Relaxed structures: SnSi3Ge4

In SnSi3Ge4, every Sn atom was replaced by C or Pb. Each began in the structure of SnSi3Ge4, and the atoms and the lattice relaxed within its symmetry.

SnSi3Ge4 (R3m), relaxed in r2SCAN (our DFT code):
{"group": "R3m", "cell": {"a": 4.019, "c": 39.547}, "sites": [["Ge", "3a", 0, 0, 0.1829], ["Ge", "3a", 0, 0, 0.436], ["Ge", "3a", 0, 0, 0.689], ["Ge", "3a", 0, 0, 0.9427], ["Si", "3a", 0, 0, 0.0029], ["Si", "3a", 0, 0, 0.4969], ["Si", "3a", 0, 0, 0.7499], ["Sn", "3a", 0, 0, 0.2497]]}

SnSi3Ge4 (R3m), relaxed in PBEsol (our DFT code):
{"group": "R3m", "cell": {"a": 4.013, "c": 39.493}, "sites": [["Ge", "3a", 0, 0, 0.1827], ["Ge", "3a", 0, 0, 0.4359], ["Ge", "3a", 0, 0, 0.6891], ["Ge", "3a", 0, 0, 0.9429], ["Si", "3a", 0, 0, 0.0031], ["Si", "3a", 0, 0, 0.4968], ["Si", "3a", 0, 0, 0.75], ["Sn", "3a", 0, 0, 0.2494]]}

SnSi3Ge4 (R3m), relaxed in BLYP (VASP):
{"group": "R3m", "cell": {"a": 4.153, "c": 40.827}, "sites": [["Ge", "3a", 0, 0, 0.1827], ["Ge", "3a", 0, 0, 0.4359], ["Ge", "3a", 0, 0, 0.6891], ["Ge", "3a", 0, 0, 0.9428], ["Si", "3a", 0, 0, 0.003], ["Si", "3a", 0, 0, 0.4967], ["Si", "3a", 0, 0, 0.7499], ["Sn", "3a", 0, 0, 0.2499]]}

CSi3Ge4 (R3m), relaxed in r2SCAN (our DFT code):
{"group": "R3m", "cell": {"a": 3.774, "c": 37.1}, "sites": [["C", "3a", 0, 0, 0.7516], ["Ge", "3a", 0, 0, 0.0688], ["Ge", "3a", 0, 0, 0.3144], ["Ge", "3a", 0, 0, 0.5601], ["Ge", "3a", 0, 0, 0.8055], ["Si", "3a", 0, 0, 0.0041], ["Si", "3a", 0, 0, 0.2499], ["Si", "3a", 0, 0, 0.4957]]}

CSi3Ge4 (R3m), relaxed in PBEsol (our DFT code):
{"group": "R3m", "cell": {"a": 3.764, "c": 37.115}, "sites": [["C", "3a", 0, 0, 0.2487], ["Ge", "3a", 0, 0, 0.1949], ["Ge", "3a", 0, 0, 0.4401], ["Ge", "3a", 0, 0, 0.6856], ["Ge", "3a", 0, 0, 0.9308], ["Si", "3a", 0, 0, 0.5043], ["Si", "3a", 0, 0, 0.7499], ["Si", "3a", 0, 0, 0.9956]]}

CSi3Ge4 (R3m), relaxed in BLYP (VASP):
{"group": "R3m", "cell": {"a": 3.892, "c": 38.081}, "sites": [["C", "3a", 0, 0, 0.2481], ["Ge", "3a", 0, 0, 0.1944], ["Ge", "3a", 0, 0, 0.4399], ["Ge", "3a", 0, 0, 0.6855], ["Ge", "3a", 0, 0, 0.9312], ["Si", "3a", 0, 0, 0.5044], ["Si", "3a", 0, 0, 0.7503], ["Si", "3a", 0, 0, 0.9962]]}

PbSi3Ge4 (R3m), relaxed in r2SCAN (our DFT code):
{"group": "R3m", "cell": {"a": 4.039, "c": 40.104}, "sites": [["Ge", "3a", 0, 0, 0.181], ["Ge", "3a", 0, 0, 0.4356], ["Ge", "3a", 0, 0, 0.6898], ["Ge", "3a", 0, 0, 0.9449], ["Pb", "3a", 0, 0, 0.2489], ["Si", "3a", 0, 0, 0.0041], ["Si", "3a", 0, 0, 0.4957], ["Si", "3a", 0, 0, 0.75]]}

PbSi3Ge4 (R3m), relaxed in PBEsol (our DFT code):
{"group": "R3m", "cell": {"a": 4.024, "c": 40.192}, "sites": [["Ge", "3a", 0, 0, 0.1806], ["Ge", "3a", 0, 0, 0.4355], ["Ge", "3a", 0, 0, 0.6901], ["Ge", "3a", 0, 0, 0.9454], ["Pb", "3a", 0, 0, 0.2483], ["Si", "3a", 0, 0, 0.0045], ["Si", "3a", 0, 0, 0.4955], ["Si", "3a", 0, 0, 0.7501]]}

PbSi3Ge4 (R3m), relaxed in BLYP (VASP):
{"group": "R3m", "cell": {"a": 4.175, "c": 41.768}, "sites": [["Ge", "3a", 0, 0, 0.1803], ["Ge", "3a", 0, 0, 0.4354], ["Ge", "3a", 0, 0, 0.6902], ["Ge", "3a", 0, 0, 0.9458], ["Pb", "3a", 0, 0, 0.2488], ["Si", "3a", 0, 0, 0.0045], ["Si", "3a", 0, 0, 0.4951], ["Si", "3a", 0, 0, 0.7498]]}
